Relaxed structures: Ba3Ga4Si2

In Ba3Ga4Si2, every Si atom was replaced by Ge, Sn or Pb. Each began in the structure of Ba3Ga4Si2, and the atoms and the lattice relaxed within its symmetry.

Ba3Ga4Si2 (C2/m), relaxed in PBEsol (GPAW):
{"group": "C2/m", "cell": {"a": 12.506, "b": 4.312, "c": 8.983, "beta": 92.59}, "sites": [["Ba", "2a", 0, 0, 0], ["Ba", "4i", 0.1699, 0.5, 0.6656], ["Ga", "4i", 0.0547, 0, 0.3885], ["Ga", "4i", 0.2241, 0.5, 0.0563], ["Si", "4i", 0.1108, 0.5, 0.2765]]}

Ba3Ga4Ge2 (C2/m), relaxed in PBEsol (GPAW):
{"group": "C2/m", "cell": {"a": 12.542, "b": 4.372, "c": 9.047, "beta": 93.26}, "sites": [["Ba", "2a", 0, 0, 0], ["Ba", "4i", 0.17, 0.5, 0.6661], ["Ga", "4i", 0.0542, 0, 0.39], ["Ga", "4i", 0.2263, 0.5, 0.0544], ["Ge", "4i", 0.1106, 0.5, 0.2758]]}

Ba3Ga4Sn2 (C2/m), relaxed in PBEsol (GPAW):
{"group": "C2/m", "cell": {"a": 12.838, "b": 4.535, "c": 9.298, "beta": 94.94}, "sites": [["Ba", "2a", 0, 0, 0], ["Ba", "4i", 0.1682, 0.5, 0.6686], ["Ga", "4i", 0.0405, 0, 0.3837], ["Ga", "4i", 0.2363, 0.5, 0.0545], ["Sn", "4i", 0.1146, 0.5, 0.2786]]}

Ba3Ga4Pb2 (C2/m), relaxed in PBEsol (GPAW):
{"group": "C2/m", "cell": {"a": 12.948, "b": 4.609, "c": 9.377, "beta": 95.98}, "sites": [["Ba", "2a", 0, 0, 0], ["Ba", "4i", 0.1684, 0.5, 0.6701], ["Ga", "4i", 0.0296, 0, 0.3762], ["Ga", "4i", 0.2395, 0.5, 0.0544], ["Pb", "4i", 0.1181, 0.5, 0.2833]]}

Ba3Ga4Ge2 (C2/m), held on the lattice of Ba3Ga4Si2, relaxed in r2SCAN (VASP):
{"group": "C2/m", "cell": {"a": 12.686, "b": 4.308, "c": 9.038, "beta": 91.29}, "sites": [["Ba", "2a", 0, 0, 0], ["Ba", "4i", 0.1704, 0.5, 0.6657], ["Ga", "4i", 0.0532, 0, 0.3897], ["Ga", "4i", 0.2266, 0.5, 0.0541], ["Ge", "4i", 0.111, 0.5, 0.2759]]}

Ba3Ga4Ge2 (C2/m), held on the lattice of Ba3Ga4Si2, relaxed in PBEsol (GPAW):
{"group": "C2/m", "cell": {"a": 12.507, "b": 4.313, "c": 8.984, "beta": 92.59}, "sites": [["Ba", "2a", 0, 0, 0], ["Ba", "4i", 0.1701, 0.5, 0.666], ["Ga", "4i", 0.0547, 0, 0.3905], ["Ga", "4i", 0.2258, 0.5, 0.0544], ["Ge", "4i", 0.1105, 0.5, 0.2755]]}
